Fe9AlGa2 (P-3m1)

This crystal was derived from Fe3Ga (Pm-3m) by replacing 33.3% of the Ga by Al in an ordered pattern.

Method
r2SCAN: meta-GGA DFT (our DFT code), gave the structure
HSE06: hybrid DFT (our DFT code), relaxed for itself
PBEsol: plane-wave DFT (our DFT code), relaxed for itself

Computing times, on virtual CPUs of a shared AMD EPYC server
Method | k-points | One run
r2SCAN (our DFT code) | 7×7×5 | 1.8 min on 1 CPU
PBEsol (our DFT code) | 7×7×5 | 83 s on 1 CPU
mBEEF (VASP) | 7×7×5 | not given
r2SCAN+rVV10 (our DFT code) | 7×7×5 | 61 s on 8 CPUs
HSE03 (our DFT code) | 7×7×5 | 2.8 min on 16 CPUs
HSE06 (our DFT code) | 7×7×5 | 2.5 min on 16 CPUs
PBEsol+DMFT (w2dynamics) | 8×8×6 | not given
One run is the wall time to compute the 12-atom cell from scratch, at fixed geometry with those k-points, plus any analysis of its bands, orbitals and charges, which differs between methods. DMFT's k-points and times are for primitive cells, which can have fewer atoms, and one run covers its bands and all the iterations of its loop.

r2SCAN tends to overstate a metal's moments. HSE06 tends to make a metal's bands too wide and its moments too large, so a GGA is often nearer to measurement. The density of states is a broadened average over interpolated bands, and can be 20% or more from the value at the Fermi level itself. Bulk Fe9AlGa2 was computed with parallel spins. At its relaxed geometry under PBEsol, the lower of two antiparallel starts ends about 80 meV per magnetic atom higher, and no other order was tried.

Structure
The crystal is trigonal (P-3m1). Its primitive cell in extended XYZ format, in Å:
12
Lattice="3.6424 0 3.6424 0 3.6424 3.6424 -3.6416 -3.6416 3.6416" pbc="T T T"
Fe 0 1.821 1.821
Fe 0 1.822 5.462
Fe 0.001 -1.822 5.464
Fe 1.821 0 1.821
Fe 1.822 0 5.462
Fe -1.822 0.001 5.464
Fe -1.822 -1.822 3.641
Fe 1.821 1.821 3.642
Fe 1.822 1.822 7.285
Al 0 0 0
Ga 0.003 0.003 3.639
Ga -0.002 -0.002 7.287

Properties
Property | r2SCAN | HSE06 | PBEsol
Formation energy (eV/atom) | −0.142 | −0.130 | −0.148
Spin moment per atom (μB) | 1.81 | 2.12 | 1.70
Volume per atom (Å³) | 12.08 | 12.97 | 11.66
Bulk modulus (GPa) | 170 | n/a | 186
Density of states within 0.4 eV of E_F (states/eV per atom) | 0.46 | 0.45 | 0.70

It has no band gap in r2SCAN, and the states at the Fermi level are mainly Fe d. It has none in HSE03 or HSE06 either. Dynamical mean-field theory (PBEsol+DMFT in w2dynamics; U = 6.6 eV and J = 0.82 eV on Fe d) describes the paramagnet at 600 K. Such results depend on U and J. The paramagnet is a bad metal, in which d electrons of Fe scatter too strongly to form quasiparticles, so it has no mass enhancement. It has unscreened d moments of up to 1.8 μB.

Stability
At 0 K, PBEsol finds no imaginary vibration at the zone centre, though HSE06 finds it unstable against strain.